Er4Ni3B6 (R-3m)

The starting structure is that of Tb4Fe3B6 (R-3m), with Tb replaced by Er, and Fe replaced by Ni.

VASP relaxed the atoms and the lattice in PBE, with PBE PAW potentials (B, Ni_pv, Er_3), a 520 eV cutoff, Gaussian smearing of 0.1 eV and 6×6×6 k-points along the computed cell's own vectors. The spins are collinear and spin–orbit coupling is left out, so no moment has an orbital part. An atom's moment is the part within a sphere round it, so the atoms' moments needn't add up to the cell's.

Computing times, on virtual CPUs of a shared server
Method | k-points | Work | Runs | Total CPU time
PBE (VASP) | 6×6×6 | 1 cell of 13 atoms, relaxed | 6 | 21 h
A total includes any relaxation, mostly from another method's geometry, and further runs for band edges, spin states, other properties or references, whose cells and meshes can differ.

A machine-learned potential finds that the relaxed structure, once disturbed, distorts and gains about 63 meV per atom or more. The 4f electrons of Er are frozen in the core, as in Er³⁺, so no computed moment includes theirs. By Hund's rules the free ion has 9 μB, from spin and orbit together, and a crystal's field can lower that. The PBE formation energy is against the pure elements, each relaxed by the same method, and has no fitted corrections. In a test on known compounds, such values lay typically 0.05 eV per atom from measured enthalpies, and over 0.18 in one case of ten. It doesn't show whether the crystal is stable against other compounds.

Property | Method and value
Net spin moment of the 13-atom cell, without the 4f electrons of Er | PBE gives 0.00 μB
Formation energy | PBE gives −0.397 eV/atom
Volume | PBE gives 13.65 Å³ per atom

In PBE the state given has no atom with a moment of 0.1 μB or more, and no gap or one of under 0.1 eV. Its spins started with sizes of 1.5 μB on Ni. The crystal was first relaxed from a start with parallel spins, and two other patterns of signs were then tried at that geometry. Both ended with much the same moments as the first. An order that wasn't tried may lie lower. The relaxation kept the symmetry of the atoms and their starting spins. Any distortions of under 0.02 Å were then averaged out.

The crystal is trigonal, R-3m (No. 166, hexagonal axes), with a = 5.281 Å, c = 22.040 Å. These and the sites are of the conventional cell, and the computed one has 13 atoms.

Element | Site | Position | Spin moment in PBE, without the 4f electrons of Er (μB)
B | 18g | 0, 0.3310, 1/2 | 0.00
Ni | 3a | 0, 0, 0 | 0.00
Ni | 6c | 0, 0, 0.1136 | 0.00
Er | 6c | 0, 0, 0.2547 | 0.00
Er | 6c | 0, 0, 0.4108 | 0.00